Computed properties of Na4O12IBr3 (R3)

Na4O12IBr3 was derived from NaO3Cl (P213) by replacing Cl by Br, then replacing 25% of the Br by I in an ordered pattern.

VASP relaxed the cell in PBEsol, with PBE PAW potentials (O, Na_pv, Br, I), a 520 eV cutoff, Gaussian smearing of 0.02 eV. That geometry also served for the hybrid HSE03 (VASP). A copy was also relaxed with the machine-learned potential MACE-MPA-0.

Computing times, on virtual CPUs of a shared server
Method | k-points | One run
PBEsol (VASP) | 3×3×3 | not given
r2SCAN (Quantum ESPRESSO) | 3×3×3 | 5.2 min on 8 CPUs
HSE03 (VASP) | 2×2×2 | not given
MACE-MPA-0 | n/a | under 1 s on 1 CPU
One run is the wall time to compute the 20-atom cell from scratch, at fixed geometry with those k-points, plus any analysis of its bands, orbitals and charges, which differs between methods.

Spin-orbit coupling is left out of the properties listed below, though the crystal holds I. The formation energy's elemental references include the Br2 molecule and the I2 molecule.

{"space_group": "R3 (No. 146, hexagonal axes)", "abc_angstrom": [9.514, 9.514, 11.555], "angles": [90, 90, 120], "sites": [["O", "9b", 0.007, 0.2019, 0.21], ["O", "9b", 0.4492, 0.2748, 0.2698], ["O", "9b", 0.4327, 0.1552, 0.0595], ["O", "9b", 0.1388, 0.1906, 0.4643], ["Na", "3a", 0, 0, 0.0762], ["Na", "9b", 0.2759, 0.3908, 0.3074], ["I", "3a", 0, 0, 0.3925], ["Br", "9b", 0.3996, 0.1013, 0.1995]]}

At 0 K, MACE-MPA-0 finds no imaginary vibration at the zone centre. Its PBEsol energy of mixing from NaO3Br and NaO3I in the P213 structure is +4 meV/atom.

Property | PBEsol | HSE03 | MACE-MPA-0
Band gap (eV) | 4.13 | 5.39 | n/a
Formation energy (eV/atom) | −0.793 | n/a | −0.869
Volume per atom (Å³) | 15.10 | n/a | 16.20
Bulk modulus (GPa) | n/a | n/a | 22

In PBEsol the gap is nearly direct; the valence edge is mainly O p; the conduction edge is mainly O p and Br p. Local-orbital PBE+D4 in the program CP2K has no result, as its relaxation didn't settle in 14 steps.